Relaxed structures: Pb3S2Se

In Pb3S2Se, one Pb atom in 12 (next to 6 S) was replaced by In or Sb. All runs used one cell of 24 atoms, in which the atoms and the lattice relaxed.

In substituting for Pb (next to 6 S) in Pb3S2Se (P-3m1), 1 in 12, relaxed in PBEsol (VASP):
{"group": "P-3m1", "cell": {"a": 8.402, "c": 10.301}, "sites": [["In", "1a", 0, 0, 0], ["Pb", "2d", "1/3", "2/3", 0.6779], ["Pb", "3e", 0, 0.5, 0], ["Pb", "6i", 0.1662, 0.3324, 0.3238], ["S", "2d", "1/3", "2/3", 0.1624], ["S", "6i", 0.1608, 0.3215, 0.8435], ["Se", "1b", 0, 0, 0.5], ["Se", "3f", 0, 0.5, 0.5]]}

Sb substituting for Pb (next to 6 S) in Pb3S2Se (P-3m1), 1 in 12, relaxed in PBEsol (VASP):
24
Lattice="8.4767 0 0 -4.2384 7.3439 0.0069 0 0.0099 10.1802" pbc="T T T"
Pb 4.224 -0.001 0.017
Pb 2.105 3.69 0.016
Pb 6.344 3.69 0.016
Sb -0.014 0.052 0.09
S 1.93 1.137 1.544
S 6.519 1.137 1.544
S 4.224 5.043 1.587
S -0.014 4.907 1.669
Pb -0.014 2.47 3.342
Pb -2.135 6.123 3.33
Pb 2.106 6.123 3.33
Pb 4.224 2.49 3.368
Se 4.224 0.021 5.09
Se 8.463 0.012 5.107
Se 2.142 3.662 5.08
Se 6.307 3.662 5.08
Pb 2.1 1.225 6.917
Pb 6.348 1.225 6.917
Pb 4.224 4.925 6.935
Pb -0.014 4.932 6.954
S 4.224 2.465 8.541
S -0.014 2.381 8.613
S -2.134 6.141 8.567
S 2.106 6.141 8.567
